Relaxed structures: ZrTiSi4

Films of ZrTiSi4 with (010) faces were cut to different thicknesses. Each has the bulk's composition, and bare surfaces. Indices refer to the conventional cell of the ordered crystal (P21/m). The in-plane lattice was held at the bulk's, and all atoms relaxed.

ZrTiSi4 (P21/m), relaxed in PBE (Quantum ESPRESSO):
{"group": "P2_1/m", "cell": {"a": 7.241, "b": 3.628, "c": 7.35, "beta": 104.26}, "sites": [["Si", "2e", 0.1296, 0.75, 0.503], ["Si", "2e", 0.2373, 0.25, 0.887], ["Si", "2e", 0.2932, 0.75, 0.1103], ["Si", "2e", 0.3788, 0.25, 0.503], ["Ti", "2e", 0.4475, 0.75, 0.7861], ["Zr", "2e", 0.0526, 0.25, 0.2059]]}

The (010) surface of ZrTiSi4 (P21/m), 3.6 Å film, relaxed in PBE (Quantum ESPRESSO):
12
Lattice="7.3503 0.0001 0 -1.7833 7.018 0 0 0 14.8143" pbc="T T F"
Si 0.187 2.006 6.29
Si 2.583 4.12 6.395
Si -0.842 5.308 6.446
Zr 4.242 6.68 6.53
Ti 5.077 3.187 6.727
Si 3.662 1.102 6.973
Si 1.905 5.917 7.841
Ti 0.49 3.831 8.087
Zr 1.325 0.338 8.284
Si 6.409 1.71 8.368
Si 2.984 2.898 8.419
Si 5.38 5.012 8.525

The (010) surface of ZrTiSi4 (P21/m), 5.4 Å film, relaxed in PBE (Quantum ESPRESSO):
18
Lattice="7.3503 0.0001 0 -1.7833 7.018 0 0 0 16.6286" pbc="T T F"
Si 0.123 2.05 6.412
Si -0.709 5.27 6.417
Zr 4.232 6.674 6.453
Si 3.556 0.932 6.594
Ti 5.054 3.154 6.598
Si 2.617 4.381 6.569
Zr 1.402 0.355 8.314
Si 6.115 1.612 8.314
Si 3.05 2.676 8.314
Ti 0.567 3.874 8.314
Si 5.241 5.008 8.314
Si 2.181 6.127 8.314
Si 3.556 0.932 10.035
Ti 5.054 3.154 10.03
Si 2.617 4.381 10.06
Si 0.123 2.05 10.217
Si -0.709 5.27 10.212
Zr 4.232 6.674 10.176

The (010) surface of ZrTiSi4 (P21/m), 7.3 Å film, relaxed in PBE (Quantum ESPRESSO):
24
Lattice="7.3503 0.0001 0 -1.7833 7.018 0 0 0 18.443" pbc="T T F"
Si 0.037 2.041 6.391
Si -0.776 5.243 6.389
Zr 4.197 6.658 6.509
Si 3.515 0.934 6.577
Ti 5.014 3.149 6.647
Si 2.577 4.345 6.568
Zr 1.38 0.355 8.219
Si 2.127 6.116 8.227
Si 6.082 1.621 8.343
Si 3.023 2.658 8.273
Ti 0.527 3.864 8.276
Si 5.247 4.99 8.35
Si 0.32 2.028 10.093
Si -0.515 5.397 10.1
Si 3.44 0.903 10.216
Ti 5.04 3.154 10.167
Si 2.544 4.36 10.17
Zr 4.187 6.663 10.224
Ti 0.553 3.869 11.796
Zr 1.37 0.36 11.934
Si 2.99 2.673 11.875
Si 2.052 6.084 11.866
Si 6.343 1.775 12.054
Si 5.53 4.977 12.051
